Relaxed structures: SrCa3F8

The amount of O in SrCa3F8 was varied, by putting it in place of one F atom in cells of 24 and 12 atoms. In each cell the atoms and the lattice relaxed.

SrCa3F8 (Pm-3m), relaxed in r2SCAN (VASP):
{"group": "Pm-3m", "cell": {"a": 5.541}, "sites": [["Ca", "3c", 0, 0.5, 0.5], ["F", "8g", 0.2561, 0.2561, 0.2561], ["Sr", "1a", 0, 0, 0]]}

SrCa3F8 (Pm-3m), relaxed in PBEsol (Quantum ESPRESSO):
{"group": "Pm-3m", "cell": {"a": 5.507}, "sites": [["Ca", "3c", 0, 0.5, 0.5], ["F", "8g", 0.2559, 0.2559, 0.2559], ["Sr", "1a", 0, 0, 0]]}

O substituting for F in SrCa3F8 (Pm-3m), 6.25% O, spin-polarized, relaxed in r2SCAN (VASP):
{"group": "R3m", "cell": {"a": 7.854, "c": 19.218}, "sites": [["Ca", "9b", 0.0003, 0.5002, 0.9998], ["Ca", "9b", 0.0037, 0.5019, 0.4995], ["F", "3a", 0, 0, 0.3719], ["F", "3a", 0, 0, 0.6279], ["F", "3a", 0, 0, 0.8727], ["F", "9b", 0.0086, 0.5043, 0.8768], ["F", "9b", 0.0088, 0.5044, 0.3754], ["F", "9b", 0.1701, 0.3403, 0.9574], ["F", "9b", 0.1707, 0.3415, 0.4573], ["O", "3a", 0, 0, 0.1291], ["Sr", "3a", 0, 0, 0.5002], ["Sr", "3a", 0, 0, 0.9995]]}

O substituting for F in SrCa3F8 (Pm-3m), 6.25% O, spin-polarized, relaxed in PBEsol (Quantum ESPRESSO):
{"group": "R3m", "cell": {"a": 7.805, "c": 19.094}, "sites": [["Ca", "9b", 0.0006, 0.5003, 0.9998], ["Ca", "9b", 0.003, 0.5015, 0.4993], ["F", "3a", 0, 0, 0.3721], ["F", "3a", 0, 0, 0.6277], ["F", "3a", 0, 0, 0.873], ["F", "9b", 0.0087, 0.5044, 0.3753], ["F", "9b", 0.0088, 0.5044, 0.8768], ["F", "9b", 0.1702, 0.3403, 0.9575], ["F", "9b", 0.1706, 0.3411, 0.4574], ["O", "3a", 0, 0, 0.1291], ["Sr", "3a", 0, 0, 0.5001], ["Sr", "3a", 0, 0, 0.9997]]}

O substituting for F in SrCa3F8 (Pm-3m), 12.5% O, spin-polarized, relaxed in r2SCAN (VASP):
{"group": "R3m", "cell": {"a": 7.871, "c": 9.623}, "sites": [["Ca", "9b", 0.1687, 0.3373, 0.332], ["F", "3a", 0, 0, 0.7454], ["F", "9b", 0.0071, 0.5036, 0.248], ["F", "9b", 0.1712, 0.3425, 0.0857], ["O", "3a", 0, 0, 0.2582], ["Sr", "3a", 0, 0, 0.9993]]}

O substituting for F in SrCa3F8 (Pm-3m), 12.5% O, spin-polarized, relaxed in PBEsol (Quantum ESPRESSO):
{"group": "R3m", "cell": {"a": 7.817, "c": 9.554}, "sites": [["Ca", "9b", 0.1684, 0.3368, 0.3316], ["F", "3a", 0, 0, 0.7459], ["F", "9b", 0.0069, 0.5035, 0.2484], ["F", "9b", 0.1715, 0.3431, 0.0857], ["O", "3a", 0, 0, 0.2577], ["Sr", "3a", 0, 0, 0.9994]]}
